Relaxed structures: Hf8Sn

Films of Hf8Sn with (100) faces were cut to different thicknesses. Each has the bulk's composition, and bare surfaces. Indices refer to the conventional cell of the ordered crystal (I4/mmm). On the cubic axes of the simpler crystal in which Sn and Hf aren't told apart, (100) is of the type {110}. The in-plane lattice was held at the bulk's, and all atoms relaxed.

Hf8Sn (I4/mmm), relaxed in PBEsol:
{"group": "I4/mmm", "cell": {"a": 9.468, "c": 4.288}, "sites": [["Hf", "8h", 0.1678, 0.1678, 0.5], ["Hf", "8i", 0, 0.3339, 0], ["Sn", "2a", 0, 0, 0]]}

The (100) surface of Hf8Sn (I4/mmm), 4.7 Å film, relaxed in PBEsol:
9
Lattice="9.4678 0 0 0 4.2882 0 0 0 16.177" pbc="T T F"
Hf 0 0 6.621
Hf 3.204 0 6.654
Hf 6.264 0 6.654
Hf 1.557 2.144 8.088
Sn 4.734 2.144 8.088
Hf 7.911 2.144 8.088
Hf 3.204 0 9.523
Hf 6.264 0 9.523
Hf 0 0 9.556

The (100) surface of Hf8Sn (I4/mmm), 9.5 Å film, relaxed in PBEsol:
18
Lattice="9.4678 0 0 0 4.2882 0 0 0 20.9109" pbc="T T F"
Hf 3.22 0 6.634
Hf 6.248 0 6.634
Hf 0 0 6.694
Hf 1.612 2.144 8.145
Sn 4.734 2.144 8.092
Hf 7.856 2.144 8.145
Hf 0 0 9.645
Hf 3.179 0 9.673
Hf 6.289 0 9.673
Hf 1.555 2.144 11.238
Hf 7.913 2.144 11.238
Hf 4.734 2.144 11.266
Sn 0 0 12.819
Hf 3.122 0 12.765
Hf 6.346 0 12.765
Hf 4.734 2.144 14.217
Hf 1.514 2.144 14.277
Hf 7.954 2.144 14.277

The (100) surface of Hf8Sn (I4/mmm), 14.2 Å film, relaxed in PBEsol:
27
Lattice="9.4678 0 0 0 4.2882 0 0 0 25.6448" pbc="T T F"
Hf 3.218 0 6.634
Hf 6.25 0 6.634
Hf 0 0 6.71
Hf 1.613 2.144 8.141
Sn 4.734 2.144 8.09
Hf 7.854 2.144 8.141
Hf 0 0 9.671
Hf 3.18 0 9.665
Hf 6.288 0 9.665
Hf 1.595 2.144 11.229
Hf 7.872 2.144 11.229
Hf 4.734 2.144 11.278
Sn 0 0 12.822
Hf 3.162 0 12.822
Hf 6.306 0 12.822
Hf 1.595 2.144 14.416
Hf 4.734 2.144 14.366
Hf 7.872 2.144 14.416
Hf 0 0 15.973
Hf 3.18 0 15.98
Hf 6.288 0 15.98
Hf 1.613 2.144 17.504
Hf 7.854 2.144 17.504
Sn 4.734 2.144 17.554
Hf 0 0 18.935
Hf 3.218 0 19.011
Hf 6.25 0 19.011

The (100) surface of Hf8Sn (I4/mmm), 18.9 Å film, relaxed in PBEsol:
36
Lattice="9.4678 0 0 0 4.2882 0 0 0 30.3787" pbc="T T F"
Hf 3.216 0 6.633
Hf 6.251 0 6.633
Hf 0 0 6.697
Hf 1.613 2.144 8.132
Sn 4.734 2.144 8.09
Hf 7.855 2.144 8.132
Hf 0 0 9.66
Hf 3.187 0 9.667
Hf 6.281 0 9.667
Hf 1.595 2.144 11.218
Hf 7.872 2.144 11.218
Hf 4.734 2.144 11.291
Sn 0 0 12.814
Hf 3.164 0 12.819
Hf 6.303 0 12.819
Hf 1.593 2.144 14.399
Hf 4.734 2.144 14.412
Hf 7.874 2.144 14.399
Hf 0 0 15.967
Hf 3.14 0 15.979
Hf 6.327 0 15.979
Hf 1.569 2.144 17.56
Sn 4.734 2.144 17.565
Hf 7.898 2.144 17.56
Hf 0 0 19.087
Hf 3.139 0 19.16
Hf 6.329 0 19.16
Hf 1.547 2.144 20.711
Hf 4.734 2.144 20.719
Hf 7.921 2.144 20.711
Hf 3.121 0 22.247
Hf 6.347 0 22.247
Sn 0 0 22.289
Hf 1.517 2.144 23.746
Hf 4.734 2.144 23.681
Hf 7.95 2.144 23.746
